Relaxed structures: Pd3Se2

One point defect at a time was put into Pd3Se2: Se vacancy; Pd-on-Se antisite; Se interstitial. The perfect cell has 45 atoms. Its lattice was held, and the atoms relaxed.

A neutral Se vacancy in Pd3Se2 (R32), 45-atom cell, relaxed in r2SCAN:
{"group": "R3", "cell": {"a": 11.183, "c": 23.56}, "sites": [["Pd", "9b", 0.1634, 0.7503, 0.1107], ["Pd", "9b", 0.1635, 0.4161, 0.5549], ["Pd", "9b", 0.1653, 0.0817, 0.0012], ["Pd", "9b", 0.1668, 0.4143, 0.2219], ["Pd", "9b", 0.1675, 0.0867, 0.6659], ["Pd", "9b", 0.1677, 0.0824, 0.3337], ["Pd", "9b", 0.1677, 0.417, 0.8893], ["Pd", "9b", 0.1681, 0.7555, 0.7777], ["Pd", "9b", 0.171, 0.7536, 0.444], ["Se", "3a", 0, 0, 0.2484], ["Se", "3a", 0, 0, 0.418], ["Se", "3a", 0, 0, 0.582], ["Se", "3a", 0, 0, 0.75], ["Se", "3a", 0, 0, 0.9177], ["Se", "9b", 0.0001, 0.3339, 0.3072], ["Se", "9b", 0.0003, 0.3292, 0.1369], ["Se", "9b", 0.0012, 0.667, 0.529], ["Se", "9b", 0.007, 0.6681, 0.6939]]}

A neutral Se vacancy in Pd3Se2 (R32), 45-atom cell, relaxed in PBEsol:
{"group": "R3", "cell": {"a": 11.068, "c": 23.323}, "sites": [["Pd", "9b", 0.1643, 0.7508, 0.1107], ["Pd", "9b", 0.1647, 0.4165, 0.5551], ["Pd", "9b", 0.1653, 0.0816, 0.0011], ["Pd", "9b", 0.1667, 0.4148, 0.222], ["Pd", "9b", 0.1674, 0.4168, 0.8892], ["Pd", "9b", 0.1675, 0.0867, 0.6661], ["Pd", "9b", 0.1676, 0.0825, 0.3336], ["Pd", "9b", 0.1683, 0.7547, 0.7775], ["Pd", "9b", 0.17, 0.7527, 0.4441], ["Se", "3a", 0, 0, 0.2478], ["Se", "3a", 0, 0, 0.4186], ["Se", "3a", 0, 0, 0.5814], ["Se", "3a", 0, 0, 0.7506], ["Se", "3a", 0, 0, 0.917], ["Se", "9b", 0.0002, 0.3342, 0.3079], ["Se", "9b", 0.0005, 0.6667, 0.5295], ["Se", "9b", 0.0037, 0.3367, 0.803], ["Se", "9b", 0.0063, 0.6678, 0.6933]]}

A neutral Pd-on-Se antisite in Pd3Se2 (R32), 45-atom cell, relaxed in r2SCAN:
{"group": "R3", "cell": {"a": 11.183, "c": 23.56}, "sites": [["Pd", "3a", 0, 0, 0.102], ["Pd", "9b", 0.1605, 0.7607, 0.7767], ["Pd", "9b", 0.1624, 0.7481, 0.11], ["Pd", "9b", 0.1644, 0.4169, 0.5562], ["Pd", "9b", 0.1656, 0.0791, 0.0027], ["Pd", "9b", 0.1667, 0.4146, 0.2215], ["Pd", "9b", 0.167, 0.0849, 0.6657], ["Pd", "9b", 0.1674, 0.0831, 0.3322], ["Pd", "9b", 0.1679, 0.4165, 0.8877], ["Pd", "9b", 0.1731, 0.7561, 0.4442], ["Se", "3a", 0, 0, 0.2459], ["Se", "3a", 0, 0, 0.4167], ["Se", "3a", 0, 0, 0.5816], ["Se", "3a", 0, 0, 0.7502], ["Se", "3a", 0, 0, 0.9186], ["Se", "9b", 0.0001, 0.3329, 0.3066], ["Se", "9b", 0.0011, 0.3365, 0.8033], ["Se", "9b", 0.0035, 0.669, 0.529], ["Se", "9b", 0.0035, 0.6685, 0.6925]]}

A neutral Pd-on-Se antisite in Pd3Se2 (R32), 45-atom cell, relaxed in PBEsol:
{"group": "R3", "cell": {"a": 11.068, "c": 23.323}, "sites": [["Pd", "3a", 0, 0, 0.1026], ["Pd", "9b", 0.16, 0.7599, 0.7767], ["Pd", "9b", 0.1631, 0.748, 0.11], ["Pd", "9b", 0.1651, 0.4173, 0.5564], ["Pd", "9b", 0.1654, 0.0786, 0.0029], ["Pd", "9b", 0.1667, 0.415, 0.2215], ["Pd", "9b", 0.1669, 0.0847, 0.6657], ["Pd", "9b", 0.1674, 0.0834, 0.332], ["Pd", "9b", 0.1678, 0.4166, 0.8875], ["Pd", "9b", 0.1729, 0.7563, 0.4442], ["Se", "3a", 0, 0, 0.2451], ["Se", "3a", 0, 0, 0.4172], ["Se", "3a", 0, 0, 0.5809], ["Se", "3a", 0, 0, 0.7509], ["Se", "3a", 0, 0, 0.9178], ["Se", "9b", 0, 0.3328, 0.3073], ["Se", "9b", 0.0009, 0.3363, 0.8028], ["Se", "9b", 0.003, 0.6685, 0.6917], ["Se", "9b", 0.0033, 0.669, 0.5296]]}

A neutral Se interstitial in Pd3Se2 (R32), 45-atom cell, relaxed in r2SCAN:
46
Lattice="-3.2282 -5.5914 7.8533 -6.4563 0 -7.8533 3.2282 -5.5914 -7.8533" pbc="T T T"
Se -3.003 -5.843 -13.806
Pd -4.795 -7.489 -10.497
Pd -0.82 -6.112 -10.481
Pd -4.009 -3.342 -10.453
Se -3.199 -5.675 -9.808
Pd -1.592 -5.719 -7.852
Pd -3.996 -7.08 -7.836
Pd -3.969 -4.286 -7.823
Se -0.038 -3.838 -7.444
Se -3.161 -9.376 -7.228
Se -6.383 -3.821 -7.229
Se -3.109 -5.615 -5.823
Pd -3.929 -10.762 -5.255
Pd -0.644 -5.135 -5.285
Pd -1.542 -9.354 -5.236
Pd -3.874 -7.94 -5.192
Pd -7.182 -5.19 -5.224
Pd -4.763 -3.793 -5.214
Pd -7.193 -2.431 -5.241
Pd -0.776 -2.341 -5.133
Se 1.686 -4.297 -4.795
Se 0.065 -7.518 -4.637
Se -3.193 -1.926 -4.594
Se -6.182 -7.364 -4.54
Se -3.144 -9.414 -3.237
Se -6.413 -3.777 -3.23
Se -0.192 -3.732 -2.973
Pd -0.727 -8.909 -2.641
Pd -7.175 -6.124 -2.616
Pd -0.801 -6.136 -2.637
Pd -4.013 -3.31 -2.59
Pd -1.655 -1.827 -2.575
Pd -4.722 -7.553 -2.527
Se -3.195 -5.638 -1.959
Se -6.395 -7.55 -0.616
Se 0.041 -7.547 -0.623
Se -3.204 -1.953 -0.581
Pd -0.756 -9.954 -0.083
Pd -7.964 -5.667 -0.055
Pd -1.559 -5.644 -0.005
Pd -3.99 -4.278 0.013
Pd -0.75 -1.509 -0.023
Pd -3.982 -7.067 0.075
Pd -1.473 -7.936 1.596
Se -3.178 -5.628 2.037
Se -3.141 -5.653 5.813

A neutral Se interstitial in Pd3Se2 (R32), 45-atom cell, relaxed in PBEsol:
46
Lattice="-3.1952 -5.5342 7.7742 -6.3903 0 -7.7742 3.1952 -5.5342 -7.7742" pbc="T T T"
Se -2.97 -5.792 -13.617
Pd -4.74 -7.426 -10.393
Pd -0.806 -6.057 -10.376
Pd -3.978 -3.31 -10.371
Se -3.17 -5.62 -9.74
Pd -3.964 -7.007 -7.757
Pd -1.589 -5.67 -7.782
Pd -3.933 -4.237 -7.763
Se -0.038 -3.828 -7.392
Se -3.134 -9.281 -7.165
Se -6.311 -3.76 -7.171
Se -3.093 -5.574 -5.76
Pd -3.881 -10.664 -5.194
Pd -1.525 -9.266 -5.173
Pd -7.111 -5.158 -5.179
Pd -0.645 -5.103 -5.246
Pd -4.712 -3.764 -5.167
Pd -7.121 -2.421 -5.184
Pd -3.846 -7.875 -5.133
Pd -0.739 -2.356 -5.061
Se 1.636 -4.189 -4.822
Se 0.068 -7.45 -4.606
Se -3.141 -1.919 -4.563
Se -6.13 -7.322 -4.485
Se -3.11 -9.323 -3.179
Se -6.34 -3.754 -3.182
Se -0.158 -3.695 -2.891
Pd -0.723 -8.818 -2.596
Pd -7.104 -6.066 -2.576
Pd -0.781 -6.07 -2.64
Pd -3.963 -3.284 -2.569
Pd -4.678 -7.483 -2.488
Pd -1.627 -1.814 -2.54
Se -3.16 -5.581 -1.966
Se -6.318 -7.468 -0.582
Se 0.041 -7.446 -0.61
Se -3.173 -1.938 -0.56
Pd -1.536 -5.516 -0.056
Pd -0.764 -9.837 -0.035
Pd -7.894 -5.603 -0.035
Pd -3.961 -4.235 0.015
Pd -0.748 -1.478 -0.007
Pd -3.918 -7.008 0.087
Pd -1.467 -7.736 1.524
Se -3.149 -5.576 2.034
Se -3.114 -5.585 5.766
